Relaxed structures: Ti2N2O

A uniaxial stress strained Ti2N2O along [001]. Positive strain is tensile. Indices refer to the conventional cell of the ordered crystal (Cmc21). The atoms and the rest of the lattice relaxed, so that the only stress is the imposed one.

Ti2N2O (Cmc21), -1% uniaxial strain along [001], relaxed in PBE (Quantum ESPRESSO):
{"group": "Cmc2_1", "cell": {"a": 10.114, "b": 6.073, "c": 5.408}, "sites": [["N", "8b", 0.2252, 0.113, 0.6084], ["O", "4a", 0, 0.1972, 0.2362], ["Ti", "8b", 0.1777, 0.1549, 0.2699]]}

Ti2N2O (Cmc21), -2% uniaxial strain along [001], relaxed in PBE (Quantum ESPRESSO):
{"group": "Cmc2_1", "cell": {"a": 10.141, "b": 6.096, "c": 5.354}, "sites": [["N", "8b", 0.2233, 0.1151, 0.611], ["O", "4a", 0, 0.1998, 0.2325], ["Ti", "8b", 0.1769, 0.1548, 0.2692]]}

Ti2N2O (Cmc21), -3% uniaxial strain along [001], relaxed in PBE (Quantum ESPRESSO):
{"group": "Cmc2_1", "cell": {"a": 10.164, "b": 6.117, "c": 5.299}, "sites": [["N", "8b", 0.2213, 0.1171, 0.6137], ["O", "4a", 0, 0.2028, 0.2286], ["Ti", "8b", 0.1761, 0.1549, 0.2684]]}

Ti2N2O (Cmc21), -3% uniaxial strain along [001], other dimensions held, relaxed in PBE (Quantum ESPRESSO):
{"group": "Cmc2_1", "cell": {"a": 10.085, "b": 6.051, "c": 5.299}, "sites": [["N", "8b", 0.2177, 0.118, 0.6156], ["O", "4a", 0, 0.2154, 0.2228], ["Ti", "8b", 0.1754, 0.1574, 0.2694]]}
